Computed properties of PtAgCu2 (P2)

This crystal was modelled from NiAgCu2 (P2; itself made from Cu by substitution) by replacing Ni by Pt.

How was it computed?
Structure relaxed by PBEsol in our DFT code. Relaxed separately: the machine-learned potential MACE-MPA-0.

Computing times, on virtual CPUs of a shared Intel Xeon (Granite Rapids) server
Method | k-points | One run
PBEsol (our DFT code) | 10×8×10 | 1.8 min on 6 CPUs
r2SCAN (VASP) | 10×8×10 | not given
MACE-MPA-0 | n/a | under 1 s on 1 CPU
One run is the wall time to compute the 8-atom cell from scratch, at fixed geometry with those k-points, plus any analysis of its bands, orbitals and charges, which differs between methods.

The density of states is a broadened average over interpolated bands, and can be 20% or more from the value at the Fermi level itself.

Where are the atoms?
data_PtAgCu2
_symmetry_space_group_name_H-M 'P2'
_symmetry_Int_Tables_number 3
_cell_length_a 4.598
_cell_length_b 5.386
_cell_length_c 4.672
_cell_angle_alpha 90
_cell_angle_beta 108.72
_cell_angle_gamma 90
loop_
_atom_site_label
_atom_site_fract_x
_atom_site_fract_y
_atom_site_fract_z
Pt1 0 0.2627 0.5
Pt2 0.5 0.9914 0.5
Cu1 0 0.9977 0
Cu2 0.5 0.5008 0.5
Cu3 0 0.5023 0
Cu4 0 0.7517 0.5
Ag1 0.5 0.7421 0
Ag2 0.5 0.2513 0

What does the calculation predict?
Formation energy (eV/atom): PBEsol gives 0.002, MACE-MPA-0 gives −0.009
Volume per atom (Å³): PBEsol gives 13.70, MACE-MPA-0 gives 14.48
Bulk modulus (GPa): MACE-MPA-0 gives 143
Density of states at E_F (states/eV per atom): PBEsol gives 0.38

It has no band gap in PBEsol, and the states at the Fermi level are mainly Pt d and Cu d.

What is known of its stability?
At 0 K, MACE-MPA-0 finds no imaginary vibration in a supercell of 64 atoms.